Relaxed structures: BaPt2Au3

In BaPt2Au3, a fraction x of the Au atoms was replaced by Cu. Every composition used one cell of 12 atoms with 6 of these sites, and the atoms and the lattice relaxed.

BaPt2Au3 (P6/mmm), relaxed in r2SCAN (our DFT code):
{"group": "P6/mmm", "cell": {"a": 5.727, "c": 4.434}, "sites": [["Au", "3g", 0, 0.5, 0.5], ["Ba", "1a", 0, 0, 0], ["Pt", "2c", "1/3", "2/3", 0]]}

BaPt2Au3 (P6/mmm), relaxed in PBEsol (our DFT code):
{"group": "P6/mmm", "cell": {"a": 5.657, "c": 4.408}, "sites": [["Au", "3g", 0, 0.5, 0.5], ["Ba", "1a", 0, 0, 0], ["Pt", "2c", "1/3", "2/3", 0]]}

BaPt2Au3 (P6/mmm), relaxed in SG4 (VASP):
{"group": "P6/mmm", "cell": {"a": 5.643, "c": 4.406}, "sites": [["Au", "3g", 0, 0.5, 0.5], ["Ba", "1a", 0, 0, 0], ["Pt", "2c", "1/3", "2/3", 0]]}

BaPt2Au3 (P6/mmm), relaxed in LDA (Quantum ESPRESSO):
{"group": "P6/mmm", "cell": {"a": 5.614, "c": 4.366}, "sites": [["Au", "3g", 0, 0.5, 0.5], ["Ba", "1a", 0, 0, 0], ["Pt", "2c", "1/3", "2/3", 0]]}

BaPt2Au3 (P6/mmm), relaxed in r2SCAN+SOC (our DFT code):
{"group": "P6/mmm", "cell": {"a": 5.726, "c": 4.411}, "sites": [["Au", "3g", 0, 0.5, 0.5], ["Ba", "1a", 0, 0, 0], ["Pt", "2c", "1/3", "2/3", 0]]}

BaPt2Au3 (P6/mmm), relaxed in HSE06 (our DFT code):
{"group": "P6/mmm", "cell": {"a": 5.706, "c": 4.471}, "sites": [["Au", "3g", 0, 0.5, 0.5], ["Ba", "1a", 0, 0, 0], ["Pt", "2c", "1/3", "2/3", 0]]}

BaPt2CuAu2 (Cccm), relaxed in PBEsol (our DFT code):
{"group": "Cccm", "cell": {"a": 5.429, "b": 9.806, "c": 8.716}, "sites": [["Au", "4d", 0, 0.5, 0], ["Au", "4f", 0.25, 0.25, 0.5], ["Ba", "4a", 0, 0, 0.25], ["Cu", "4e", 0.25, 0.25, 0], ["Pt", "8h", 0, 0.325, 0.25]]}

BaPt2CuAu2 (Cccm), relaxed in r2SCAN+SOC (our DFT code):
{"group": "Cccm", "cell": {"a": 5.491, "b": 9.95, "c": 8.716}, "sites": [["Au", "4d", 0, 0.5, 0], ["Au", "4f", 0.25, 0.25, 0.5], ["Ba", "4a", 0, 0, 0.25], ["Cu", "4e", 0.25, 0.25, 0], ["Pt", "8h", 0, 0.3245, 0.25]]}

BaPt2Cu2Au (Cccm), relaxed in PBEsol (our DFT code):
{"group": "Cccm", "cell": {"a": 5.556, "b": 9.346, "c": 8.48}, "sites": [["Au", "4f", 0.25, 0.25, 0.5], ["Ba", "4a", 0, 0, 0.25], ["Cu", "4d", 0, 0.5, 0], ["Cu", "4e", 0.25, 0.25, 0], ["Pt", "8h", 0, 0.3431, 0.25]]}

BaPt2Cu2Au (Cccm), relaxed in SG4 (VASP):
{"group": "Cccm", "cell": {"a": 5.539, "b": 9.331, "c": 8.493}, "sites": [["Au", "4f", 0.25, 0.25, 0.5], ["Ba", "4a", 0, 0, 0.25], ["Cu", "4d", 0, 0.5, 0], ["Cu", "4e", 0.25, 0.25, 0], ["Pt", "8h", 0, 0.3426, 0.25]]}

BaPt2Cu2Au (Cccm), relaxed in LDA (Quantum ESPRESSO):
{"group": "Cccm", "cell": {"a": 5.517, "b": 9.266, "c": 8.386}, "sites": [["Au", "4f", 0.25, 0.25, 0.5], ["Ba", "4a", 0, 0, 0.25], ["Cu", "4d", 0, 0.5, 0], ["Cu", "4e", 0.25, 0.25, 0], ["Pt", "8h", 0, 0.3433, 0.25]]}

BaPt2Cu2Au (Cccm), relaxed in r2SCAN+SOC (our DFT code):
{"group": "Cccm", "cell": {"a": 5.647, "b": 9.465, "c": 8.467}, "sites": [["Au", "4f", 0.25, 0.25, 0.5], ["Ba", "4a", 0, 0, 0.25], ["Cu", "4d", 0, 0.5, 0], ["Cu", "4e", 0.25, 0.25, 0], ["Pt", "8h", 0, 0.344, 0.25]]}

BaPt2Cu2Au (Cccm), relaxed in HSE06 (our DFT code):
{"group": "Cccm", "cell": {"a": 5.621, "b": 9.489, "c": 8.594}, "sites": [["Au", "4f", 0.25, 0.25, 0.5], ["Ba", "4a", 0, 0, 0.25], ["Cu", "4d", 0, 0.5, 0], ["Cu", "4e", 0.25, 0.25, 0], ["Pt", "8h", 0, 0.3419, 0.25]]}

Ba2Pt4Cu5Au (Cmmm), relaxed in PBEsol (our DFT code):
{"group": "Cmmm", "cell": {"a": 5.352, "b": 9.611, "c": 8.316}, "sites": [["Au", "2b", 0, 0.5, 0], ["Ba", "4k", 0, 0, 0.2527], ["Cu", "2c", 0, 0.5, 0.5], ["Cu", "4e", 0.25, 0.25, 0], ["Cu", "4f", 0.25, 0.25, 0.5], ["Pt", "8n", 0, 0.3233, 0.2561]]}

Ba2Pt4Cu5Au (Cmmm), relaxed in r2SCAN+SOC (our DFT code):
{"group": "Cmmm", "cell": {"a": 5.423, "b": 9.771, "c": 8.3}, "sites": [["Au", "2b", 0, 0.5, 0], ["Ba", "4k", 0, 0, 0.2523], ["Cu", "2c", 0, 0.5, 0.5], ["Cu", "4e", 0.25, 0.25, 0], ["Cu", "4f", 0.25, 0.25, 0.5], ["Pt", "8n", 0, 0.3226, 0.2562]]}

BaPt2Cu3 (P6/mmm), relaxed in PBEsol (our DFT code):
{"group": "P6/mmm", "cell": {"a": 5.423, "c": 4.081}, "sites": [["Ba", "1a", 0, 0, 0], ["Cu", "3g", 0, 0.5, 0.5], ["Pt", "2c", "1/3", "2/3", 0]]}

BaPt2Cu3 (P6/mmm), relaxed in SG4 (VASP):
{"group": "P6/mmm", "cell": {"a": 5.412, "c": 4.093}, "sites": [["Ba", "1a", 0, 0, 0], ["Cu", "3g", 0, 0.5, 0.5], ["Pt", "2c", "1/3", "2/3", 0]]}

BaPt2Cu3 (P6/mmm), relaxed in r2SCAN+SOC (our DFT code):
{"group": "P6/mmm", "cell": {"a": 5.508, "c": 4.07}, "sites": [["Ba", "1a", 0, 0, 0], ["Cu", "3g", 0, 0.5, 0.5], ["Pt", "2c", "1/3", "2/3", 0]]}

BaPt2Cu3 (P6/mmm), relaxed in HSE06 (our DFT code):
{"group": "P6/mmm", "cell": {"a": 5.512, "c": 4.136}, "sites": [["Ba", "1a", 0, 0, 0], ["Cu", "3g", 0, 0.5, 0.5], ["Pt", "2c", "1/3", "2/3", 0]]}
